Relaxed structures: In3Te4

In In3Te4, one In atom in 12 was replaced by Cd or Sn. All runs used one cell of 28 atoms, in which the atoms and the lattice relaxed.

In3Te4 (P-43m), relaxed in N12 (VASP):
{"group": "P-43m", "cell": {"a": 6.417}, "sites": [["In", "3c", 0, 0.5, 0.5], ["Te", "4e", 0.2299, 0.2299, 0.7701]]}

In3Te4 (P-43m), relaxed in r2SCAN+rVV10+SOC (our DFT code):
{"group": "P-43m", "cell": {"a": 6.367}, "sites": [["In", "3c", 0, 0.5, 0.5], ["Te", "4e", 0.2246, 0.2246, 0.7754]]}

In3Te4 (P-43m), relaxed in LDA (CP2K):
{"group": "P-43m", "cell": {"a": 6.254}, "sites": [["In", "3c", 0, 0.5, 0.5], ["Te", "4e", 0.2178, 0.2178, 0.7822]]}

Cd substituting for In in In3Te4 (P-43m), 1 in 12, relaxed in r2SCAN (our DFT code):
{"group": "I-42m", "cell": {"a": 12.887, "c": 12.758}, "sites": [["Cd", "2a", 0, 0, 0], ["In", "2b", 0, 0, 0.5], ["In", "4c", 0, 0.5, 0], ["In", "16j", 0.0024, 0.248, 0.7516], ["Te", "8i", 0.134, 0.134, 0.3845], ["Te", "8i", 0.1357, 0.1357, 0.8875], ["Te", "16j", 0.1347, 0.3645, 0.1153]]}

Cd substituting for In in In3Te4 (P-43m), 1 in 12, relaxed in PBEsol (our DFT code):
{"group": "I-42m", "cell": {"a": 12.661, "c": 12.48}, "sites": [["Cd", "2a", 0, 0, 0], ["In", "2b", 0, 0, 0.5], ["In", "4c", 0, 0.5, 0], ["In", "16j", 0.0026, 0.2481, 0.7516], ["Te", "8i", 0.1377, 0.1377, 0.3892], ["Te", "8i", 0.1389, 0.1389, 0.8928], ["Te", "16j", 0.1391, 0.36, 0.1104]]}

Cd substituting for In in In3Te4 (P-43m), 1 in 12, relaxed in N12 (VASP):
{"group": "I-42m", "cell": {"a": 12.777, "c": 12.727}, "sites": [["Cd", "2a", 0, 0, 0], ["In", "2b", 0, 0, 0.5], ["In", "4c", 0, 0.5, 0], ["In", "16j", 0.0024, 0.248, 0.7516], ["Te", "8i", 0.1345, 0.1345, 0.385], ["Te", "8i", 0.1362, 0.1362, 0.8881], ["Te", "16j", 0.1355, 0.3636, 0.1149]]}

Cd substituting for In in In3Te4 (P-43m), 1 in 12, relaxed in r2SCAN+rVV10+SOC (our DFT code):
{"group": "I-42m", "cell": {"a": 12.755, "c": 12.561}, "sites": [["Cd", "2a", 0, 0, 0], ["In", "2b", 0, 0, 0.5], ["In", "4c", 0, 0.5, 0], ["In", "16j", 0.0024, 0.2482, 0.7513], ["Te", "8i", 0.1361, 0.1361, 0.3877], ["Te", "8i", 0.1375, 0.1375, 0.8901], ["Te", "16j", 0.1371, 0.3618, 0.1122]]}

Cd substituting for In in In3Te4 (P-43m), 1 in 12, relaxed in HSE06 (our DFT code):
{"group": "I-42m", "cell": {"a": 12.866, "c": 12.814}, "sites": [["Cd", "2a", 0, 0, 0], ["In", "2b", 0, 0, 0.5], ["In", "4c", 0, 0.5, 0], ["In", "16j", 0.0024, 0.248, 0.7515], ["Te", "8i", 0.1333, 0.1333, 0.3834], ["Te", "8i", 0.1354, 0.1354, 0.8865], ["Te", "16j", 0.134, 0.3651, 0.1161]]}

Cd substituting for In in In3Te4 (P-43m), 1 in 12, relaxed in LDA (CP2K):
{"group": "I-42m", "cell": {"a": 12.5, "c": 12.447}, "sites": [["Cd", "2a", 0, 0, 0], ["In", "2b", 0, 0, 0.5], ["In", "4c", 0, 0.5, 0], ["In", "16j", 0.0023, 0.2483, 0.7513], ["Te", "8i", 0.139, 0.139, 0.3907], ["Te", "8i", 0.14, 0.14, 0.8931], ["Te", "16j", 0.1405, 0.3584, 0.1093]]}

Sn substituting for In in In3Te4 (P-43m), 1 in 12, relaxed in r2SCAN (our DFT code):
{"group": "I-42m", "cell": {"a": 13.136, "c": 12.47}, "sites": [["In", "2b", 0, 0, 0.5], ["In", "4c", 0, 0.5, 0], ["In", "16j", 0.0045, 0.2504, 0.749], ["Sn", "2a", 0, 0, 0], ["Te", "8i", 0.1315, 0.1315, 0.3843], ["Te", "8i", 0.1472, 0.1472, 0.8813], ["Te", "16j", 0.13, 0.3655, 0.1122]]}

Sn substituting for In in In3Te4 (P-43m), 1 in 12, relaxed in PBEsol (our DFT code):
{"group": "I-42m", "cell": {"a": 12.854, "c": 12.251}, "sites": [["In", "2b", 0, 0, 0.5], ["In", "4c", 0, 0.5, 0], ["In", "16j", 0.0035, 0.2501, 0.7507], ["Sn", "2a", 0, 0, 0], ["Te", "8i", 0.1363, 0.1363, 0.3881], ["Te", "8i", 0.1509, 0.1509, 0.8878], ["Te", "16j", 0.1358, 0.3618, 0.1077]]}

Sn substituting for In in In3Te4 (P-43m), 1 in 12, relaxed in N12 (VASP):
{"group": "I-42m", "cell": {"a": 12.935, "c": 12.653}, "sites": [["In", "2b", 0, 0, 0.5], ["In", "4c", 0, 0.5, 0], ["In", "16j", 0.0035, 0.2504, 0.7484], ["Sn", "2a", 0, 0, 0], ["Te", "8i", 0.1331, 0.1331, 0.3851], ["Te", "8i", 0.1467, 0.1467, 0.8798], ["Te", "16j", 0.131, 0.3648, 0.1127]]}

Sn substituting for In in In3Te4 (P-43m), 1 in 12, relaxed in r2SCAN+rVV10+SOC (our DFT code):
{"group": "I-42m", "cell": {"a": 13.14, "c": 12.017}, "sites": [["In", "2b", 0, 0, 0.5], ["In", "4c", 0, 0.5, 0], ["In", "16j", 0.0049, 0.2498, 0.7508], ["Sn", "2a", 0, 0, 0], ["Te", "8i", 0.1327, 0.1327, 0.3853], ["Te", "8i", 0.1495, 0.1495, 0.8871], ["Te", "16j", 0.1321, 0.3644, 0.1096]]}

Sn substituting for In in In3Te4 (P-43m), 1 in 12, relaxed in HSE06 (our DFT code):
{"group": "I-42m", "cell": {"a": 13.131, "c": 12.509}, "sites": [["In", "2b", 0, 0, 0.5], ["In", "4c", 0, 0.5, 0], ["In", "16j", 0.0048, 0.2504, 0.7485], ["Sn", "2a", 0, 0, 0], ["Te", "8i", 0.1306, 0.1306, 0.3836], ["Te", "8i", 0.1467, 0.1467, 0.88], ["Te", "16j", 0.1288, 0.3661, 0.1132]]}

Sn substituting for In in In3Te4 (P-43m), 1 in 12, relaxed in LDA (CP2K):
{"group": "I-42m", "cell": {"a": 12.644, "c": 12.355}, "sites": [["In", "2b", 0, 0, 0.5], ["In", "4c", 0, 0.5, 0], ["In", "16j", 0.0024, 0.2502, 0.7498], ["Sn", "2a", 0, 0, 0], ["Te", "8i", 0.1381, 0.1381, 0.3902], ["Te", "8i", 0.1507, 0.1507, 0.8867], ["Te", "16j", 0.1374, 0.3604, 0.1076]]}
